Relaxed structures: Ti7TaC4

One point defect at a time was put into Ti7TaC4: C vacancy (next to 6 Ti); Ti vacancy (site 3 of 3); N interstitial. The perfect cell has 24 atoms. Its lattice was held, and the atoms relaxed.

Ti7TaC4 (R3m), relaxed in PBEsol:
{"group": "R3m", "cell": {"a": 6.062, "c": 14.806}, "sites": [["C", "3a", 0, 0, 0.8755], ["C", "9b", 0.0015, 0.5007, 0.3741], ["Ta", "3a", 0, 0, 0.122], ["Ti", "3a", 0, 0, 0.6314], ["Ti", "9b", 0.014, 0.507, 0.6262], ["Ti", "9b", 0.1747, 0.3493, 0.4567]]}

A neutral C vacancy (next to 6 Ti) in Ti7TaC4 (R3m), 24-atom cell, relaxed in r2SCAN:
{"group": "R3m", "cell": {"a": 6.111, "c": 29.855}, "sites": [["C", "3a", 0, 0, 0.5623], ["C", "9b", 0.0008, 0.5004, 0.8121], ["C", "9b", 0.1667, 0.3334, 0.6475], ["Ta", "3a", 0, 0, 0.4366], ["Ta", "3a", 0, 0, 0.9413], ["Ti", "3a", 0, 0, 0.1824], ["Ti", "3a", 0, 0, 0.686], ["Ti", "9b", 0.017, 0.5085, 0.1859], ["Ti", "9b", 0.1667, 0.3334, 0.0209], ["Ti", "9b", 0.1723, 0.3446, 0.7706], ["Ti", "9b", 0.1759, 0.3518, 0.2728]]}

A neutral C vacancy (next to 6 Ti) in Ti7TaC4 (R3m), 24-atom cell, relaxed in PBEsol:
{"group": "R3m", "cell": {"a": 6.062, "c": 29.612}, "sites": [["C", "3a", 0, 0, 0.5623], ["C", "9b", 0.0004, 0.5002, 0.3142], ["C", "9b", 0.0013, 0.5007, 0.812], ["Ta", "3a", 0, 0, 0.4366], ["Ta", "3a", 0, 0, 0.9409], ["Ti", "3a", 0, 0, 0.1828], ["Ti", "3a", 0, 0, 0.6862], ["Ti", "9b", 0.0001, 0.5001, 0.6876], ["Ti", "9b", 0.0161, 0.5081, 0.1859], ["Ti", "9b", 0.1716, 0.3432, 0.7706], ["Ti", "9b", 0.1756, 0.3511, 0.2727]]}

A neutral Ti vacancy (site 3 of 3) in Ti7TaC4 (R3m), 24-atom cell, relaxed in r2SCAN:
23
Lattice="-6.1109 0 0 -3.0555 5.2922 0 3.0555 1.7641 -9.9517" pbc="T T T"
Ti -3.055 5.329 -9.478
Ti -1.585 2.585 -9.371
Ti 1.585 2.585 -9.371
Ti 0 5.334 -9.279
C -3.055 1.78 -8.093
Ti -3.055 3.458 -6.826
Ta 0 3.534 -6.788
Ti -4.665 6.22 -6.811
Ti -1.446 6.22 -6.811
C -4.572 2.655 -5.588
C -1.538 2.655 -5.588
C -6.111 5.3 -5.552
Ti -3.055 1.771 -4.457
Ti 0 1.803 -4.408
Ti -4.663 4.366 -4.344
Ti -1.447 4.366 -4.344
C -6.111 3.482 -3.152
Ti -4.688 2.766 -1.855
Ti -1.423 2.766 -1.855
Ta -3.055 5.248 -1.795
C -6.111 1.764 -0.643
C -7.674 4.386 -0.586
C -4.548 4.386 -0.586

A neutral Ti vacancy (site 3 of 3) in Ti7TaC4 (R3m), 24-atom cell, relaxed in PBEsol:
23
Lattice="-6.0623 0 0 -3.0312 5.2501 0 3.0312 1.75 -9.8707" pbc="T T T"
Ti -3.031 5.281 -9.388
Ti -1.568 2.567 -9.296
Ti 1.568 2.567 -9.296
Ti 0 5.291 -9.205
C -3.031 1.766 -8.027
Ti -3.031 3.436 -6.768
Ti -4.624 6.17 -6.756
Ti -1.439 6.17 -6.756
Ta 0 3.507 -6.744
C -4.535 2.635 -5.54
C -1.528 2.635 -5.54
C -6.062 5.26 -5.511
Ti -3.031 1.754 -4.408
Ti 0 1.788 -4.373
Ti -4.621 4.336 -4.306
Ti -1.442 4.336 -4.306
C -6.062 3.463 -3.118
Ti -4.644 2.729 -1.84
Ti -1.418 2.729 -1.84
Ta -3.031 5.211 -1.793
C -6.062 1.751 -0.633
C -7.604 4.353 -0.589
C -4.52 4.353 -0.589

A neutral N interstitial in Ti7TaC4 (R3m), 24-atom cell, relaxed in r2SCAN:
{"group": "R3m", "cell": {"a": 6.111, "c": 29.855}, "sites": [["C", "3a", 0, 0, 0.0618], ["C", "3a", 0, 0, 0.5627], ["C", "9b", 0.0008, 0.5004, 0.3128], ["C", "9b", 0.0013, 0.5006, 0.8129], ["N", "3a", 0, 0, 0.3123], ["Ta", "3a", 0, 0, 0.4402], ["Ta", "3a", 0, 0, 0.9382], ["Ti", "3a", 0, 0, 0.1835], ["Ti", "3a", 0, 0, 0.6847], ["Ti", "9b", 0.0059, 0.503, 0.6851], ["Ti", "9b", 0.0142, 0.5071, 0.1877], ["Ti", "9b", 0.1697, 0.3394, 0.2734], ["Ti", "9b", 0.175, 0.3499, 0.771]]}

A neutral N interstitial in Ti7TaC4 (R3m), 24-atom cell, relaxed in PBEsol:
{"group": "R3m", "cell": {"a": 6.062, "c": 29.612}, "sites": [["C", "3a", 0, 0, 0.0619], ["C", "3a", 0, 0, 0.5627], ["C", "9b", 0.0011, 0.5005, 0.3128], ["C", "9b", 0.0016, 0.5008, 0.813], ["N", "3a", 0, 0, 0.3122], ["Ta", "3a", 0, 0, 0.4397], ["Ta", "3a", 0, 0, 0.9379], ["Ti", "3a", 0, 0, 0.184], ["Ti", "3a", 0, 0, 0.685], ["Ti", "9b", 0.0053, 0.5027, 0.6852], ["Ti", "9b", 0.0134, 0.5067, 0.1875], ["Ti", "9b", 0.1695, 0.3391, 0.2734], ["Ti", "9b", 0.1746, 0.3493, 0.7711]]}
